Monoclinic KNaYScTe4 from first principles

KNaYScTe4 was built from K2YScTe4 (P2/m) by replacing 50% of the K by Na in an ordered pattern.

How was it computed?
We optimised the atoms and lattice with plane-wave HSE06 in our DFT code, keeping the symmetry. For comparison we relaxed it with r2SCAN (our DFT code) and the machine-learned potential PET-MAD-S 1.6+D3(BJ).

Computing times, on virtual CPUs of a shared AMD EPYC server
Method | k-points | One run
HSE06 (our DFT code) | 3×6×3 | 77 s on 2 CPUs
r2SCAN (our DFT code) | 3×6×3 | 57 s on 1 CPU
rSCAN (GPAW) | 3×6×3 | not given
TASK (GPAW) | 3×6×3 | not given
RS-DDH (our DFT code) | 2×3×2 | 56 s on 1 CPU
PET-MAD-S 1.6+D3(BJ) | n/a | under 1 s on 1 CPU
One run is the wall time to compute the 8-atom cell from scratch, at fixed geometry with those k-points, plus any analysis of its bands, orbitals and charges, which differs between methods. One run of RS-DDH (our DFT code) leaves out the run for its permittivity.

Spin-orbit coupling is left out of the properties listed below, though the crystal holds Te.

Where are the atoms?
The crystal is monoclinic (P2/m). Its primitive cell in extended XYZ format, in Å:
8
Lattice="7.5555 0 -0.007 0 4.3645 0 -2.5219 0 7.9253" pbc="T T T"
Na 0 0 0
K 3.778 2.182 -0.004
Sc 2.517 0 3.959
Y -1.261 2.182 3.963
Te 0.054 0 5.643
Te 4.98 0 2.275
Te 1.307 2.182 2.296
Te 3.727 2.182 5.622

What does the calculation predict?
Band gap (eV): HSE06 gives 1.70, r2SCAN gives 1.27
Formation energy (eV/atom): HSE06 gives −1.487, r2SCAN gives −1.520, PET-MAD-S 1.6+D3(BJ) gives −1.550
Volume per atom (Å³): HSE06 gives 32.66, r2SCAN gives 32.72, PET-MAD-S 1.6+D3(BJ) gives 31.69
Bulk modulus (GPa): PET-MAD-S 1.6+D3(BJ) gives 33

In HSE06 the gap is nearly direct. PBEsol+D3(BJ)-ATM in our DFT code disagrees on the band gap, giving 0.65 eV. Local-orbital LDA in the program SIESTA disagrees on the band gap, giving 0.68 eV.

What is known of its stability?
At 0 K, HSE06 finds no imaginary vibration at the zone centre. Its HSE06 energy of mixing from K2YScTe4 and Na2YScTe4 in the P2/m structure is +22 meV/atom.